Computed properties of InAl3Ga2Se5S (Cm)

InAl3Ga2Se5S was derived from InGa5Se5S (Cm; itself made from GaSe by substitution) by replacing 60% of the Ga by Al in an ordered pattern.

Structure relaxed by r2SCAN+D3(BJ) in the program VASP. Also run on that structure: the hybrid HSE06+D3(BJ) (VASP).

Computing times, on virtual CPUs of a shared Intel Xeon server
Method | k-points | One run
r2SCAN+D3(BJ) (VASP) | 7×7×7 | not given
r2SCAN+D3(BJ) (GPAW) | 7×7×7 | 39 min on 8 CPUs
mBJ (VASP) | 7×7×7 | not given
r2SCAN-L (VASP) | 7×7×7 | not given
HSE06+D3(BJ) (VASP) | 4×4×4 | not given
One run is the wall time to compute the 12-atom cell from scratch, at fixed geometry with those k-points, plus any analysis of its bands, orbitals and charges, which differs between methods.

The formation energy's elemental references include the S8 molecule.

The crystal is monoclinic (Cm). Its primitive cell in extended XYZ format, in Å:
12
Lattice="0 -3.7633 0 -8.199 1.8816 -0.051 -1.193 1.8816 -9.7018" pbc="T T T"
S -3.044 -1.882 -5.005
Ga -7.072 -1.882 -0.188
Ga -7.46 0 -3.436
Al -1.755 -1.882 -3.156
Al -7.447 1.882 -6.713
Al -2.544 1.882 -9.54
Se -6.166 -1.882 -2.489
Se -2.64 0 -1.895
Se -6.33 0 -5.692
Se -6.873 1.882 -9.042
Se -3.506 0 -8.362
In -1.864 0 -6.24

Band gap (eV): r2SCAN+D3(BJ) gives 1.55, HSE06+D3(BJ) gives 1.92
Formation energy (eV/atom): r2SCAN+D3(BJ) gives −0.786
Volume per atom (Å³): r2SCAN+D3(BJ) gives 24.93
Harmonic-mean hole mass (m_e): r2SCAN+D3(BJ) gives 0.43

In r2SCAN+D3(BJ) the gap is indirect; the valence edge is mainly Se p. The hybrid DSH in the program VASP has no result, as it needs a permittivity, and no sound one was reached.

At 0 K, the machine-learned potential PET-OMAD-S+D3(BJ) finds no imaginary vibration in a supercell of 24 atoms. Its r2SCAN+D3(BJ) energy of mixing from InGa5Se5S and InAl5Se5S in the Cm structure is −21 meV/atom.